Relaxed structures: Ge3Si

In Ge3Si, one Si atom in 8 was replaced by B, P or As. All runs used one cell of 32 atoms, in which the atoms and the lattice relaxed.

B substituting for Si in Ge3Si (P-4m2), 1 in 8, relaxed in PBEsol (GPAW):
{"group": "I-42m", "cell": {"a": 11.127, "c": 11.146}, "sites": [["B", "2a", 0, 0, 0], ["Ge", "8i", 0.1113, 0.1113, 0.1084], ["Ge", "8i", 0.1269, 0.1269, 0.6225], ["Ge", "16j", 0.0019, 0.2457, 0.2459], ["Ge", "16j", 0.1254, 0.3733, 0.3759], ["Si", "2b", 0, 0, 0.5], ["Si", "4c", 0, 0.5, 0], ["Si", "8i", 0.2458, 0.2458, 0.0014]]}
